Crystal record: TbLaFe3Co (R3m)

TbLaFe3Co was modelled from TbLaCo4 (F-43m; itself made from TbCo2 by substitution) by replacing 75% of the Co by Fe in an ordered pattern.

Method
The geometry is from PBEsol (420 eV cutoff) under symmetry constraints. Values from the machine-learned potential PET-OMat-S follow a separate relaxation.

Computing times, on virtual CPUs of a shared Intel Xeon (Granite Rapids) server
Method | k-points | One run
PBEsol | 10×10×10 | 86 s on 12 CPUs
PET-OMat-S | n/a | under 1 s on 1 CPU
One run is the wall time to compute the 6-atom cell from scratch, at fixed geometry with those k-points, plus any analysis of its bands, orbitals and charges, which differs between methods.

The density of states is a broadened average over interpolated bands, and can be 20% or more from the value at the Fermi level itself. The orbitals' densities at the program's own Fermi level add up to more than the PBEsol density of states. Two such values in three are over 10% too low, and some by half. PBEsol: Without U the 4f levels lie too near the Fermi level. Bulk TbLaFe3Co was computed with parallel spins. At its relaxed geometry under PBEsol, the lower of two antiparallel starts ends about 20 meV per magnetic atom higher, and no other order was tried.

Structure
data_TbLaFe3Co
_symmetry_space_group_name_H-M 'R3m'
_symmetry_Int_Tables_number 160
_cell_length_a 5.016
_cell_length_b 5.016
_cell_length_c 12.642
_cell_angle_alpha 90
_cell_angle_beta 90
_cell_angle_gamma 120
loop_
_atom_site_label
_atom_site_fract_x
_atom_site_fract_y
_atom_site_fract_z
Fe1 0.1657 0.3314 0.2087
Co1 0 0 0.3749
La1 0 0 0.7492
Tb1 0 0 0

Properties
Property | PBEsol | PET-OMat-S
Formation energy (eV/atom) | −0.025 | −0.001
Spin moment per atom (μB) | 2.02 | n/a
Volume per atom (Å³) | 15.30 | 16.74
Bulk modulus (GPa) | n/a | 76
Density of states within 0.4 eV of E_F (states/eV per atom) | 1.87 | n/a

It has no band gap in PBEsol, and the states at the Fermi level are mainly Tb f and Fe d.

Stability
At 0 K, PET-OMat-S finds no imaginary vibration in a supercell of 48 atoms. Its PBEsol energy of mixing from TbLaCo4 and TbLaFe4 in the F-43m structure is +3 meV/atom.